Relaxed structures: RbBF4

One point defect at a time was put into RbBF4: F vacancy (site 2 of 2); Rb vacancy. The perfect cell has 36 atoms. Its lattice was held, and the atoms relaxed.

A neutral F vacancy (site 2 of 2) in RbBF4 (Cmcm), 36-atom cell, spin-polarized, relaxed in PBEsol:
35
Lattice="0 0 -7.7573 0 -7.9452 0 -10.6061 0 3.8786" pbc="T T T"
F -0.509 -5.959 -6.636
F -4.031 -5.959 -5.042
F -3.045 -1.986 -5.033
F -5.676 -7.102 -3.903
Rb -8.403 -5.959 -3.888
B -4.854 -5.959 -3.9
Rb -1.323 -5.959 -3.897
F -5.676 -4.815 -3.903
F -1.387 -3.129 -3.914
Rb -5.753 -1.986 -3.862
B -2.211 -1.986 -3.901
F -1.387 -0.844 -3.914
B -9.323 -1.986 -3.798
F -8.514 -3.132 -3.724
F -8.514 -0.841 -3.724
F -4.039 -5.959 -2.753
F -3.012 -1.986 -2.744
F -7.559 -5.959 -1.156
F -0.491 -5.959 -1.169
F -6.539 -1.986 -1.128
Rb -9.277 -1.986 -0.104
F -9.207 -7.103 -0.022
F -2.14 -7.102 -0.037
B -8.385 -5.959 -0.017
Rb -4.856 -5.959 -0.014
B -1.318 -5.959 -0.03
F -9.207 -4.815 -0.022
F -2.14 -4.816 -0.037
F -4.922 -3.129 0.048
B -5.742 -1.986 0.033
Rb -2.18 -1.986 -0.006
F -4.922 -0.843 0.048
F -7.573 -5.959 1.133
F -6.586 -1.986 1.16
F -10.076 -1.986 2.776

A neutral Rb vacancy in RbBF4 (Cmcm), 36-atom cell, spin-polarized, relaxed in PBEsol:
35
Lattice="0 0 -7.7573 0 -7.9452 0 -10.6061 0 3.8786" pbc="T T T"
F -0.447 -5.972 -6.62
F -4.084 -6.095 -4.999
F -3.144 -2.176 -4.999
F -5.722 -4.816 -4.024
F -1.499 -0.891 -4.034
Rb -8.396 -5.954 -3.871
B -4.892 -5.95 -3.87
F -8.513 -3.123 -3.931
B -9.335 -1.98 -3.87
Rb -5.819 -1.981 -3.867
B -2.327 -2.01 -3.867
F -8.511 -0.839 -3.811
F -5.72 -7.088 -3.732
F -1.486 -3.119 -3.703
F -4.106 -5.802 -2.726
F -10.15 -2.041 -2.727
F -3.141 -1.852 -2.731
F -0.448 -5.944 -1.12
F -7.435 -5.819 -1.133
F -6.626 -1.943 -1.131
F -9.065 -7.09 -0.136
F -2.098 -7.098 -0.005
B -8.263 -5.952 0.003
B -1.28 -5.956 0.009
Rb -4.763 -5.947 0.017
F -2.093 -4.81 0.024
F -4.991 -3.117 -0.012
Rb -9.38 -1.979 0.009
B -5.812 -1.973 0.015
Rb -2.246 -1.981 0.015
F -4.986 -0.833 0.047
F -9.065 -4.814 0.131
F -7.448 -6.086 1.147
F -6.633 -2 1.156
F -10.152 -1.918 2.746
